Relaxed structures: HfPt2Se5Te

Films of HfPt2Se5Te with (010) faces were cut to different thicknesses. Each has the bulk's composition, and bare surfaces. Indices refer to the conventional cell of the ordered crystal (Cm). The in-plane lattice was held at the bulk's, and all atoms relaxed.

The (010) surface of HfPt2Se5Te (Cm), 3.8 Å film, relaxed in PBEsol (VASP):
18
Lattice="5.9838 0.0552 0 -0.4974 18.6796 0 0 0 14.882" pbc="T T F"
Se 0.004 10.948 5.278
Se 1.13 7.589 5.639
Se 4.674 17.272 6.052
Te 4.114 4.656 6.467
Se 1.802 14.002 6.526
Se 4.109 10.993 6.713
Pt 5.699 9.179 6.886
Pt -0.259 12.725 7.024
Hf -0.073 15.595 7.413
Hf 0.176 6.255 7.469
Pt -0.01 3.385 7.858
Pt 5.45 18.519 7.996
Se 4.357 1.654 8.169
Se 2.051 4.662 8.356
Te 3.865 13.996 8.415
Se 4.923 7.932 8.83
Se 0.881 16.929 9.243
Se 0.253 1.608 9.604

The (010) surface of HfPt2Se5Te (Cm), 5.6 Å film, relaxed in PBEsol (VASP):
27
Lattice="5.9838 0.0552 0 -0.4974 18.6796 0 0 0 16.764" pbc="T T F"
Se 0.622 13.51 6.095
Se 4.011 17.604 6.188
Se 1.716 7.644 6.439
Se 4.593 11.306 6.59
Hf 5.35 15.604 6.778
Te 4.37 5.119 6.923
Pt 0.017 9.36 6.894
Pt 5.869 3.04 7.033
Se 1.296 1.032 7.067
Se 4.264 1.641 8.382
Se 1.537 4.322 8.382
Hf 0.328 6.842 8.382
Se 4.202 8.52 8.382
Se 1.336 10.802 8.382
Pt 5.633 12.694 8.382
Te 3.49 14.309 8.382
Se 1.096 16.479 8.382
Pt 5.219 18.298 8.382
Se 1.296 1.032 9.697
Pt 5.869 3.04 9.731
Te 4.37 5.119 9.841
Pt 0.017 9.36 9.87
Hf 5.35 15.604 9.986
Se 4.593 11.306 10.174
Se 1.716 7.644 10.325
Se 4.011 17.604 10.576
Se 0.622 13.51 10.669

The (010) surface of HfPt2Se5Te (Cm), 7.5 Å film, relaxed in PBEsol (VASP):
36
Lattice="5.9838 0.0552 0 -0.4974 18.6796 0 0 0 18.646" pbc="T T F"
Se 1.013 7.328 5.645
Te 3.862 5.028 6.094
Se 4.686 17.735 6.356
Se 0.912 1.24 6.534
Se 0.993 13.631 6.466
Pt -0.098 9.175 6.669
Se 4.521 11.21 6.675
Pt 5.622 3.302 6.828
Hf -0.18 15.634 7.358
Hf -0.129 6.178 7.6
Se 1.426 4.102 8.271
Se 4.376 8.346 8.336
Se 1.122 10.511 8.285
Pt -0.278 12.561 8.399
Se 4.613 1.988 8.598
Pt -0.372 18.629 8.551
Te 3.82 14.532 8.757
Se 1.252 16.713 9.101
Se 1.501 7.373 9.545
Te 4.069 5.192 9.889
Se 4.364 11.328 10.048
Pt -0.123 9.29 10.095
Pt -0.029 3.221 10.247
Se 4.127 17.686 10.31
Se 1.371 1.172 10.361
Se 1.177 13.442 10.375
Hf -0.378 15.517 11.046
Hf 0.068 6.294 11.288
Pt 5.374 12.642 11.818
Se 4.77 1.87 11.971
Pt -0.347 18.515 11.977
Se 0.663 10.579 12.112
Se 1.242 4.291 12.18
Se 4.935 8.396 12.29
Te 3.613 14.368 12.552
Se 0.765 16.668 13.001
